Orthorhombic Au2Ag4InSn3 from first principles

Au2Ag4InSn3 was built from AuCu2In2 (Fmm2; itself made from In by substitution) by replacing Cu by Ag, then replacing 75% of the In by Sn in an ordered pattern.

Structure relaxed by r2SCAN in our DFT code. Relaxed separately: PBEsol (our DFT code) and the machine-learned potential PET-OMat-S.

Computing times, on virtual CPUs of a shared AMD EPYC server
Method | k-points | One run
r2SCAN (our DFT code) | 6×6×6 | 2.3 min on 1 CPU
r2SCAN (GPAW) | 6×6×6 | not given
PBEsol (our DFT code) | 6×6×6 | 1.7 min on 1 CPU
HSE06 (our DFT code) | 6×6×6 | 2.1 min on 8 CPUs
PET-OMat-S | n/a | under 1 s on 1 CPU
One run is the wall time to compute the 10-atom cell from scratch, at fixed geometry with those k-points, plus any analysis of its bands, orbitals and charges, which differs between methods.

The cell's proportions changed by 42% as it relaxed. A machine-learned potential finds that this structure, once disturbed, distorts and gains at least 14 meV per atom. The density of states is a broadened average over interpolated bands, and can be 20% or more from the value at the Fermi level itself.

{"space_group": "Amm2 (No. 38)", "abc_angstrom": [4.69, 4.679, 19.307], "angles": [90, 90, 90], "sites": [["Ag", "2a", 0, 0, 0.9994], ["Ag", "2b", 0.5, 0, 0.5007], ["Ag", "2a", 0, 0, 0.5834], ["Ag", "2b", 0.5, 0, 0.0834], ["Sn", "2b", 0.5, 0, 0.6762], ["In", "2a", 0, 0, 0.1821], ["Sn", "2a", 0, 0, 0.8215], ["Sn", "2b", 0.5, 0, 0.3235], ["Au", "2b", 0.5, 0, 0.914], ["Au", "2a", 0, 0, 0.4158]]}

Method | Formation energy (eV/atom) | Volume per atom (Å³) | Density of states within 0.4 eV of E_F (states/eV per atom)
r2SCAN | 0.047 | 21.18 | 0.35
PBEsol | −0.026 | 20.36 | 0.36
PET-OMat-S | −0.023 | 21.47 | n/a

It has no band gap in r2SCAN. It has none in HSE06 either.

At 0 K, PBEsol finds a vibration that is very soft or unstable. In r2SCAN it is unstable against its elements.